Relaxed structures: BN

One point defect at a time was put into BN: B vacancy; N vacancy; N interstitial. The perfect cell has 36 atoms. Its lattice was held, and the atoms relaxed.

A neutral N interstitial in BN (P63mc), 36-atom cell, spin-polarized, relaxed in PBEsol (VASP):
37
Lattice="0 4.4037 4.2053 -3.8137 2.2019 -4.2053 -3.8137 -2.2019 4.2053" pbc="T T T"
B -2.418 1.294 -2.257
B -5.051 1.476 -2.126
B -3.955 3.747 -2.072
N -2.949 3.167 -1.208
B -3.75 0.742 -0.063
B -6.31 0.703 -0.025
B -1.245 0.732 -0.017
B -5.093 2.945 -0.023
B -3.83 5.134 -0.023
B -2.635 2.985 0.153
N -5.002 1.48 0.416
N -2.516 1.464 0.522
N -3.89 3.71 0.614
B -4.876 1.441 1.949
B -3.749 -0.775 2.068
B -2.527 1.459 2.084
B -6.35 3.63 2.079
B -3.836 3.678 2.122
B -1.259 3.654 2.084
N -5.881 0.455 2.234
N -3.713 0.696 2.604
N -1.33 0.748 2.614
N -5.073 2.865 2.591
N -2.544 2.932 2.619
N -3.75 5.156 2.591
B -5.064 2.871 4.142
B -3.803 0.706 4.188
B -2.533 2.926 4.188
N -6.329 3.586 4.621
N -3.78 -0.758 4.741
N -5.072 1.441 4.728
N -2.55 1.45 4.721
N -3.799 3.657 4.695
N -1.263 3.679 4.721
N -3.859 0.772 6.819
N -5.005 2.861 6.81
N -2.491 2.902 6.81
